Crystal record: Pd8Si2Bi (C2/m)

The starting structure is a calculated one from the Alexandria database (agm006033064).

How was it computed?
The geometry is from r2SCAN (our DFT code, 500 eV cutoff) under symmetry constraints. Single-point runs followed with the hybrid HSE06 (our DFT code). Values from PBEsol (our DFT code) and the machine-learned potential SevenNet-0 follow a separate relaxation.

Computing times, on virtual CPUs of a shared AMD EPYC server
Method | k-points | One run
r2SCAN (our DFT code) | 8×5×8 | 2.7 min on 1 CPU
r2SCAN (VASP) | 8×5×8 | not given
PBEsol (our DFT code) | 8×5×8 | 1.8 min on 1 CPU
r2SCAN+SOC (our DFT code) | 8×5×8 | 2.3 min on 4 CPUs
HSE06 (our DFT code) | 8×5×8 | 2.3 min on 12 CPUs
SevenNet-0 | n/a | under 1 s on 1 CPU
One run is the wall time to compute the 11-atom cell from scratch, at fixed geometry with those k-points, plus any analysis of its bands, orbitals and charges, which differs between methods.

HSE06 tends to make a metal's bands too wide and its moments too large, so a GGA is often nearer to measurement. The density of states is a broadened average over interpolated bands, and can be 20% or more from the value at the Fermi level itself.

Where are the atoms?
The crystal is monoclinic (C2/m). Its primitive cell in fractional coordinates:
a, b, c = 3.836, 6.382, 7.797 Å; α, β, γ = 110.49°, 104.24°, 90°
Si 0.3087 0.3093 0.6174
Si 0.6913 0.6907 0.3826
Pd 0.0971 0.4789 0.1942
Pd 0.9029 0.5211 0.8058
Pd 0.1792 0.9525 0.3584
Pd 0.8208 0.0475 0.6416
Pd 0.299 0.6829 0.598
Pd 0.701 0.3171 0.402
Pd 0.4602 0.2646 0.9204
Pd 0.5398 0.7353 0.0796
Bi 0 0 0

What does the calculation predict?
Property | Method and value
Formation energy (eV/atom) | r2SCAN gives −0.508, PBEsol gives −0.536, SevenNet-0 gives −0.508
Volume per atom (Å³) | r2SCAN gives 15.69, PBEsol gives 15.32, SevenNet-0 gives 16.33
Bulk modulus (GPa) | SevenNet-0 gives 117
Density of states within 0.4 eV of E_F (states/eV per atom) | r2SCAN gives 0.37, HSE06 gives 0.30, PBEsol gives 0.40

It has no band gap in r2SCAN. It has none in HSE06 either.

What is known of its stability?
At 0 K, SevenNet-0 finds no imaginary vibration in a supercell of 44 atoms.